Relaxed structures: Mg3Zn2O5

In Mg3Zn2O5, every Mg atom was replaced by Ca, Cu, Cd or Sn. Each began in the structure of Mg3Zn2O5, and the atoms and the lattice relaxed within its symmetry.

Cd3Zn2O5 (R-3m), relaxed in PBEsol:
{"group": "R-3m", "cell": {"a": 3.183, "c": 39.536}, "sites": [["Cd", "3a", 0, 0, 0], ["Cd", "6c", 0, 0, 0.2024], ["O", "3b", 0, 0, 0.5], ["O", "6c", 0, 0, 0.0945], ["O", "6c", 0, 0, 0.2969], ["Zn", "6c", 0, 0, 0.3988]]}

Cd3Zn2O5 (R-3m), held on the lattice of Mg3Zn2O5, relaxed in PBEsol:
{"group": "R-3m", "cell": {"a": 3.0, "c": 36.532}, "sites": [["Cd", "3a", 0, 0, 0], ["Cd", "6c", 0, 0, 0.2028], ["O", "3b", 0, 0, 0.5], ["O", "6c", 0, 0, 0.0938], ["O", "6c", 0, 0, 0.2966], ["Zn", "6c", 0, 0, 0.3986]]}
